Relaxed structures: P4S5

In P4S5, every P atom was replaced by N, As or Sb. Each began in the structure of P4S5, and the atoms and the lattice relaxed within its symmetry.

P4S5 (P21), relaxed in r2SCAN+D3(BJ):
{"group": "P2_1", "cell": {"a": 6.348, "b": 10.875, "c": 6.645, "beta": 111.29}, "sites": [["P", "2a", 0.0235, 0.5026, 0.4498], ["P", "2a", 0.0424, 0.3958, 0.0004], ["P", "2a", 0.182, 0.7646, 0.9026], ["P", "2a", 0.2567, 0.0211, 0.0786], ["S", "2a", 0.1305, 0.827, 0.585], ["S", "2a", 0.2229, 0.11, 0.788], ["S", "2a", 0.2556, 0.4714, 0.2874], ["S", "2a", 0.3529, 0.1423, 0.3082], ["S", "2a", 0.4652, 0.8662, 0.1272]]}

P4S5 (P21), relaxed in rVV10:
{"group": "P2_1", "cell": {"a": 6.341, "b": 10.926, "c": 6.674, "beta": 111.5}, "sites": [["P", "2a", 0.0232, 0.504, 0.4544], ["P", "2a", 0.0478, 0.3952, 0.001], ["P", "2a", 0.1814, 0.7621, 0.9029], ["P", "2a", 0.2582, 0.021, 0.082], ["S", "2a", 0.1337, 0.8261, 0.5831], ["S", "2a", 0.2285, 0.1111, 0.7896], ["S", "2a", 0.2609, 0.4733, 0.2916], ["S", "2a", 0.3555, 0.1441, 0.3134], ["S", "2a", 0.4693, 0.8642, 0.1349]]}

P4S5 (P21), relaxed in r2SCAN+D3(BJ)-ATM:
{"group": "P2_1", "cell": {"a": 6.38, "b": 10.918, "c": 6.677, "beta": 111.29}, "sites": [["P", "2a", 0.0228, 0.5024, 0.4487], ["P", "2a", 0.0416, 0.3961, 0.0012], ["P", "2a", 0.1818, 0.7654, 0.9022], ["P", "2a", 0.2562, 0.021, 0.0774], ["S", "2a", 0.13, 0.8273, 0.5858], ["S", "2a", 0.222, 0.1096, 0.7878], ["S", "2a", 0.2538, 0.4711, 0.287], ["S", "2a", 0.3522, 0.1415, 0.3063], ["S", "2a", 0.4637, 0.8667, 0.1249]]}

N4S5 (P21), relaxed in rVV10:
{"group": "P2_1", "cell": {"a": 5.678, "b": 10.449, "c": 6.052, "beta": 102.81}, "sites": [["N", "2a", 0.052, 0.4841, 0.8199], ["N", "2a", 0.0667, 0.7315, 0.8452], ["N", "2a", 0.0705, 0.1988, 0.0314], ["N", "2a", 0.3491, 0.9691, 0.5729], ["S", "2a", 0.0727, 0.0363, 0.9567], ["S", "2a", 0.1024, 0.8849, 0.377], ["S", "2a", 0.2466, 0.6049, 0.7653], ["S", "2a", 0.362, 0.1256, 0.5848], ["S", "2a", 0.4693, 0.3636, 0.2696]]}

N4S5 (P21), relaxed in r2SCAN+D3(BJ)-ATM:
{"group": "P2_1", "cell": {"a": 5.778, "b": 10.486, "c": 6.024, "beta": 103.35}, "sites": [["N", "2a", 0.0352, 0.4853, 0.8214], ["N", "2a", 0.0571, 0.7281, 0.8494], ["N", "2a", 0.0772, 0.1968, 0.0275], ["N", "2a", 0.3509, 0.9697, 0.5694], ["S", "2a", 0.0826, 0.038, 0.9569], ["S", "2a", 0.1167, 0.8876, 0.3752], ["S", "2a", 0.2229, 0.6042, 0.7686], ["S", "2a", 0.3686, 0.1239, 0.5754], ["S", "2a", 0.4807, 0.3653, 0.2652]]}

As4S5 (P21), relaxed in rVV10:
{"group": "P2_1", "cell": {"a": 6.479, "b": 11.283, "c": 6.864, "beta": 111.27}, "sites": [["As", "2a", 0.009, 0.514, 0.4698], ["As", "2a", 0.1794, 0.0307, 0.0855], ["As", "2a", 0.1804, 0.7544, 0.8981], ["As", "2a", 0.1989, 0.3319, 0.103], ["S", "2a", 0.1598, 0.8323, 0.5816], ["S", "2a", 0.2379, 0.1191, 0.8051], ["S", "2a", 0.2935, 0.4781, 0.3497], ["S", "2a", 0.3788, 0.1707, 0.3223], ["S", "2a", 0.415, 0.8697, 0.1626]]}

As4S5 (P21), relaxed in r2SCAN+D3(BJ)-ATM:
{"group": "P2_1", "cell": {"a": 6.498, "b": 11.168, "c": 6.937, "beta": 110.04}, "sites": [["As", "2a", 0.0014, 0.509, 0.4654], ["As", "2a", 0.1673, 0.0338, 0.0674], ["As", "2a", 0.18, 0.758, 0.8974], ["As", "2a", 0.1881, 0.3339, 0.1041], ["S", "2a", 0.1695, 0.8311, 0.5923], ["S", "2a", 0.2247, 0.12, 0.7939], ["S", "2a", 0.2848, 0.4696, 0.3561], ["S", "2a", 0.3599, 0.169, 0.2991], ["S", "2a", 0.4003, 0.8769, 0.1454]]}

Sb4S5 (P21), relaxed in rVV10:
{"group": "P2_1", "cell": {"a": 6.755, "b": 12.25, "c": 7.004, "beta": 115.13}, "sites": [["S", "2a", 0.1952, 0.3935, 0.7875], ["S", "2a", 0.1975, 0.1298, 0.4469], ["S", "2a", 0.2817, 0.5102, 0.311], ["S", "2a", 0.3438, 0.8121, 0.4314], ["S", "2a", 0.4494, 0.6647, 0.9136], ["Sb", "2a", 0.0418, 0.6786, 0.2091], ["Sb", "2a", 0.0845, 0.7525, 0.8136], ["Sb", "2a", 0.1468, 0.9709, 0.2083], ["Sb", "2a", 0.4916, 0.4866, 0.0966]]}

Sb4S5 (P21), relaxed in r2SCAN+D3(BJ)-ATM:
{"group": "P2_1", "cell": {"a": 6.895, "b": 11.98, "c": 7.155, "beta": 115.19}, "sites": [["S", "2a", 0.1154, 0.8347, 0.5773], ["S", "2a", 0.2159, 0.1114, 0.8175], ["S", "2a", 0.3153, 0.4829, 0.3201], ["S", "2a", 0.4048, 0.18, 0.3344], ["S", "2a", 0.4428, 0.8725, 0.1829], ["Sb", "2a", 0.0657, 0.5142, 0.4742], ["Sb", "2a", 0.1915, 0.7506, 0.9135], ["Sb", "2a", 0.1916, 0.0268, 0.1194], ["Sb", "2a", 0.209, 0.3279, 0.0734]]}

As4S5 (P21), held on the lattice of P4S5, relaxed in r2SCAN+D3(BJ):
{"group": "P2_1", "cell": {"a": 6.347, "b": 10.877, "c": 6.645, "beta": 111.28}, "sites": [["As", "2a", 0.0151, 0.5142, 0.4751], ["As", "2a", 0.1806, 0.7519, 0.8988], ["As", "2a", 0.1833, 0.0292, 0.0851], ["As", "2a", 0.1884, 0.335, 0.092], ["S", "2a", 0.1506, 0.8295, 0.5749], ["S", "2a", 0.2412, 0.1169, 0.8012], ["S", "2a", 0.2926, 0.482, 0.3444], ["S", "2a", 0.3769, 0.1747, 0.3192], ["S", "2a", 0.4215, 0.8678, 0.1638]]}

As4S5 (P21), held on the lattice of P4S5, relaxed in rVV10:
{"group": "P2_1", "cell": {"a": 6.341, "b": 10.925, "c": 6.674, "beta": 111.5}, "sites": [["As", "2a", 0.0176, 0.5179, 0.476], ["As", "2a", 0.1822, 0.7478, 0.9011], ["As", "2a", 0.1896, 0.0272, 0.0955], ["As", "2a", 0.1968, 0.3346, 0.0892], ["S", "2a", 0.148, 0.8292, 0.5714], ["S", "2a", 0.2517, 0.117, 0.8083], ["S", "2a", 0.2979, 0.4888, 0.3384], ["S", "2a", 0.3886, 0.176, 0.3306], ["S", "2a", 0.4312, 0.8627, 0.1753]]}

As4S5 (P21), held on the lattice of P4S5, relaxed in r2SCAN+D3(BJ)-ATM:
{"group": "P2_1", "cell": {"a": 6.38, "b": 10.919, "c": 6.678, "beta": 111.28}, "sites": [["As", "2a", 0.0139, 0.5135, 0.4741], ["As", "2a", 0.1803, 0.7527, 0.8987], ["As", "2a", 0.1819, 0.0298, 0.0835], ["As", "2a", 0.1882, 0.3347, 0.0936], ["S", "2a", 0.152, 0.8297, 0.5769], ["S", "2a", 0.2391, 0.1172, 0.8006], ["S", "2a", 0.2913, 0.4806, 0.3458], ["S", "2a", 0.3753, 0.1741, 0.3175], ["S", "2a", 0.4189, 0.8688, 0.162]]}
